Relaxed structures: Ti2W2AlC3

Biaxial strain was applied to Ti2W2AlC3 in the (0001) plane. Positive strain is tensile. The atoms and the rest of the lattice relaxed, so that the only stress is the imposed one.

Ti2W2AlC3 (P3m1), relaxed in PBE (VASP):
{"group": "P3m1", "cell": {"a": 3.057, "c": 23.768}, "sites": [["Al", "1a", 0, 0, 0.7487], ["Al", "1c", "2/3", "1/3", 0.2507], ["C", "1a", 0, 0, 0.1091], ["C", "1a", 0, 0, 0.3919], ["C", "1b", "1/3", "2/3", 0.5002], ["C", "1b", "1/3", "2/3", 0.9996], ["C", "1c", "2/3", "1/3", 0.6071], ["C", "1c", "2/3", "1/3", 0.8904], ["Ti", "1a", 0, 0, 0.5546], ["Ti", "1b", "1/3", "2/3", 0.1551], ["Ti", "1b", "1/3", "2/3", 0.3459], ["Ti", "1b", "1/3", "2/3", 0.8444], ["W", "1a", 0, 0, 0.9427], ["W", "1b", "1/3", "2/3", 0.6573], ["W", "1c", "2/3", "1/3", 0.0567], ["W", "1c", "2/3", "1/3", 0.4457]]}

Ti2W2AlC3 (P3m1), +0.5% biaxial strain in the (0001) plane, relaxed in r2SCAN (VASP):
{"group": "P3m1", "cell": {"a": 3.063, "c": 23.638}, "sites": [["Al", "1a", 0, 0, 0.7484], ["Al", "1c", "2/3", "1/3", 0.2506], ["C", "1a", 0, 0, 0.1088], ["C", "1a", 0, 0, 0.392], ["C", "1b", "1/3", "2/3", 0.5002], ["C", "1b", "1/3", "2/3", 0.9995], ["C", "1c", "2/3", "1/3", 0.6075], ["C", "1c", "2/3", "1/3", 0.8905], ["Ti", "1a", 0, 0, 0.5548], ["Ti", "1b", "1/3", "2/3", 0.1552], ["Ti", "1b", "1/3", "2/3", 0.3458], ["Ti", "1b", "1/3", "2/3", 0.8441], ["W", "1a", 0, 0, 0.9425], ["W", "1b", "1/3", "2/3", 0.6577], ["W", "1c", "2/3", "1/3", 0.0567], ["W", "1c", "2/3", "1/3", 0.4457]]}

Ti2W2AlC3 (P3m1), +0.5% biaxial strain in the (0001) plane, relaxed in PBE (VASP):
{"group": "P3m1", "cell": {"a": 3.072, "c": 23.689}, "sites": [["Al", "1a", 0, 0, 0.7487], ["Al", "1c", "2/3", "1/3", 0.2506], ["C", "1a", 0, 0, 0.1089], ["C", "1a", 0, 0, 0.3919], ["C", "1b", "1/3", "2/3", 0.5002], ["C", "1b", "1/3", "2/3", 0.9996], ["C", "1c", "2/3", "1/3", 0.6072], ["C", "1c", "2/3", "1/3", 0.8905], ["Ti", "1a", 0, 0, 0.5547], ["Ti", "1b", "1/3", "2/3", 0.155], ["Ti", "1b", "1/3", "2/3", 0.346], ["Ti", "1b", "1/3", "2/3", 0.8445], ["W", "1a", 0, 0, 0.9427], ["W", "1b", "1/3", "2/3", 0.6573], ["W", "1c", "2/3", "1/3", 0.0567], ["W", "1c", "2/3", "1/3", 0.4457]]}

Ti2W2AlC3 (P3m1), +1% biaxial strain in the (0001) plane, relaxed in r2SCAN (VASP):
{"group": "P3m1", "cell": {"a": 3.078, "c": 23.559}, "sites": [["Al", "1a", 0, 0, 0.7484], ["Al", "1c", "2/3", "1/3", 0.2505], ["C", "1a", 0, 0, 0.1086], ["C", "1a", 0, 0, 0.392], ["C", "1b", "1/3", "2/3", 0.5002], ["C", "1b", "1/3", "2/3", 0.9994], ["C", "1c", "2/3", "1/3", 0.6077], ["C", "1c", "2/3", "1/3", 0.8906], ["Ti", "1a", 0, 0, 0.5549], ["Ti", "1b", "1/3", "2/3", 0.155], ["Ti", "1b", "1/3", "2/3", 0.3459], ["Ti", "1b", "1/3", "2/3", 0.8442], ["W", "1a", 0, 0, 0.9424], ["W", "1b", "1/3", "2/3", 0.6578], ["W", "1c", "2/3", "1/3", 0.0566], ["W", "1c", "2/3", "1/3", 0.4457]]}

Ti2W2AlC3 (P3m1), +1% biaxial strain in the (0001) plane, relaxed in PBE (VASP):
{"group": "P3m1", "cell": {"a": 3.087, "c": 23.609}, "sites": [["Al", "1a", 0, 0, 0.7487], ["Al", "1c", "2/3", "1/3", 0.2506], ["C", "1a", 0, 0, 0.1088], ["C", "1a", 0, 0, 0.392], ["C", "1b", "1/3", "2/3", 0.5001], ["C", "1b", "1/3", "2/3", 0.9995], ["C", "1c", "2/3", "1/3", 0.6074], ["C", "1c", "2/3", "1/3", 0.8906], ["Ti", "1a", 0, 0, 0.5548], ["Ti", "1b", "1/3", "2/3", 0.1549], ["Ti", "1b", "1/3", "2/3", 0.346], ["Ti", "1b", "1/3", "2/3", 0.8445], ["W", "1a", 0, 0, 0.9426], ["W", "1b", "1/3", "2/3", 0.6574], ["W", "1c", "2/3", "1/3", 0.0566], ["W", "1c", "2/3", "1/3", 0.4457]]}

Ti2W2AlC3 (P3m1), +1.5% biaxial strain in the (0001) plane, relaxed in r2SCAN (VASP):
{"group": "P3m1", "cell": {"a": 3.093, "c": 23.479}, "sites": [["Al", "1a", 0, 0, 0.7484], ["Al", "1c", "2/3", "1/3", 0.2505], ["C", "1a", 0, 0, 0.1085], ["C", "1a", 0, 0, 0.3921], ["C", "1b", "1/3", "2/3", 0.5002], ["C", "1b", "1/3", "2/3", 0.9994], ["C", "1c", "2/3", "1/3", 0.6079], ["C", "1c", "2/3", "1/3", 0.8906], ["Ti", "1a", 0, 0, 0.555], ["Ti", "1b", "1/3", "2/3", 0.1549], ["Ti", "1b", "1/3", "2/3", 0.3459], ["Ti", "1b", "1/3", "2/3", 0.8442], ["W", "1a", 0, 0, 0.9423], ["W", "1b", "1/3", "2/3", 0.6578], ["W", "1c", "2/3", "1/3", 0.0566], ["W", "1c", "2/3", "1/3", 0.4457]]}

Ti2W2AlC3 (P3m1), +1.5% biaxial strain in the (0001) plane, relaxed in PBE (VASP):
{"group": "P3m1", "cell": {"a": 3.103, "c": 23.528}, "sites": [["Al", "1a", 0, 0, 0.7486], ["Al", "1c", "2/3", "1/3", 0.2505], ["C", "1a", 0, 0, 0.1086], ["C", "1a", 0, 0, 0.392], ["C", "1b", "1/3", "2/3", 0.5001], ["C", "1b", "1/3", "2/3", 0.9995], ["C", "1c", "2/3", "1/3", 0.6076], ["C", "1c", "2/3", "1/3", 0.8906], ["Ti", "1a", 0, 0, 0.5549], ["Ti", "1b", "1/3", "2/3", 0.1548], ["Ti", "1b", "1/3", "2/3", 0.3461], ["Ti", "1b", "1/3", "2/3", 0.8445], ["W", "1a", 0, 0, 0.9425], ["W", "1b", "1/3", "2/3", 0.6574], ["W", "1c", "2/3", "1/3", 0.0566], ["W", "1c", "2/3", "1/3", 0.4457]]}

Ti2W2AlC3 (P3m1), +1.5% biaxial strain in the (0001) plane, other dimensions held, relaxed in r2SCAN (VASP):
{"group": "P3m1", "cell": {"a": 3.093, "c": 23.715}, "sites": [["Al", "1a", 0, 0, 0.7481], ["Al", "1c", "2/3", "1/3", 0.2505], ["C", "1a", 0, 0, 0.108], ["C", "1a", 0, 0, 0.3926], ["C", "1b", "1/3", "2/3", 0.5002], ["C", "1b", "1/3", "2/3", 0.9993], ["C", "1c", "2/3", "1/3", 0.6076], ["C", "1c", "2/3", "1/3", 0.891], ["Ti", "1a", 0, 0, 0.5548], ["Ti", "1b", "1/3", "2/3", 0.1542], ["Ti", "1b", "1/3", "2/3", 0.3466], ["Ti", "1b", "1/3", "2/3", 0.8448], ["W", "1a", 0, 0, 0.9425], ["W", "1b", "1/3", "2/3", 0.6573], ["W", "1c", "2/3", "1/3", 0.0563], ["W", "1c", "2/3", "1/3", 0.446]]}

Ti2W2AlC3 (P3m1), +1.5% biaxial strain in the (0001) plane, other dimensions held, relaxed in PBE (VASP):
{"group": "P3m1", "cell": {"a": 3.103, "c": 23.768}, "sites": [["Al", "1a", 0, 0, 0.7484], ["Al", "1c", "2/3", "1/3", 0.2505], ["C", "1a", 0, 0, 0.1081], ["C", "1a", 0, 0, 0.3926], ["C", "1b", "1/3", "2/3", 0.5002], ["C", "1b", "1/3", "2/3", 0.9994], ["C", "1c", "2/3", "1/3", 0.6073], ["C", "1c", "2/3", "1/3", 0.891], ["Ti", "1a", 0, 0, 0.5547], ["Ti", "1b", "1/3", "2/3", 0.154], ["Ti", "1b", "1/3", "2/3", 0.3468], ["Ti", "1b", "1/3", "2/3", 0.8451], ["W", "1a", 0, 0, 0.9427], ["W", "1b", "1/3", "2/3", 0.6569], ["W", "1c", "2/3", "1/3", 0.0563], ["W", "1c", "2/3", "1/3", 0.446]]}
